Monoclinic Cu2InSe2S from first principles

The starting structure is a calculated one from the Open Quantum Materials Database.

We optimised the atoms and lattice with plane-wave r2SCAN in our DFT code, keeping the symmetry. We then ran the hybrid HSE06 (our DFT code) on the result. For comparison we relaxed it with PBEsol (our DFT code).

Computing times, on virtual CPUs of a shared AMD EPYC server
Method | k-points | One run
r2SCAN (our DFT code) | 6×6×5 | 2 min on 2 CPUs
r2SCAN (VASP) | 6×6×5 | not given
PBEsol (our DFT code) | 6×6×5 | 2.5 min on 1 CPU
r2SCAN+SOC (our DFT code) | 6×6×5 | 5.2 min on 4 CPUs
HSE06 (our DFT code) | 6×6×5 | 4.1 min on 12 CPUs
HSE12s (our DFT code) | 6×6×5 | 3.1 min on 12 CPUs
One run is the wall time to compute the 12-atom cell from scratch, at fixed geometry with those k-points, plus any analysis of its bands, orbitals and charges, which differs between methods.

The formation energy's elemental references include the S8 molecule. HSE06 tends to make a metal's bands too wide and its moments too large, so a GGA is often nearer to measurement. The density of states is a broadened average over interpolated bands, and can be 20% or more from the value at the Fermi level itself.

Property | Method and value
Formation energy (eV/atom) | r2SCAN gives −0.482, PBEsol gives −0.359
Volume per atom (Å³) | r2SCAN gives 21.84, PBEsol gives 21.32
Bulk modulus (GPa) | PBEsol gives 73
Density of states within 0.4 eV of E_F (states/eV per atom) | r2SCAN gives 0.48, HSE06 gives 0.39, PBEsol gives 0.46
Shear modulus (GPa) | PBEsol gives 21
Debye temperature from elasticity (K) | PBEsol gives 234

It has no band gap in r2SCAN, and the states at the Fermi level are mainly Cu d and Se p. It has none in HSE06 or HSE12s either.

At 0 K, PBEsol finds no imaginary vibration at the zone centre.

The crystal is monoclinic (Cc). Its primitive cell in extended XYZ format, in Å:
12
Lattice="-3.4438 -5.9139 0.0086 -3.4438 5.9139 0.0086 2.3089 0 -6.4404" pbc="T T T"
S -5.962 -0.961 -0.95
S -4.807 0.961 -4.17
Cu -1.139 -5.052 -6.426
Cu -2.293 5.052 -3.206
Cu -2.373 -3.117 -3.342
Cu -3.528 3.117 -0.122
Se -2.316 1.115 -0.775
Se -1.162 -1.115 -3.995
Se -1.145 3.171 -4.17
Se -2.3 -3.171 -0.95
In -3.61 -1.084 -0.165
In -2.456 1.084 -3.385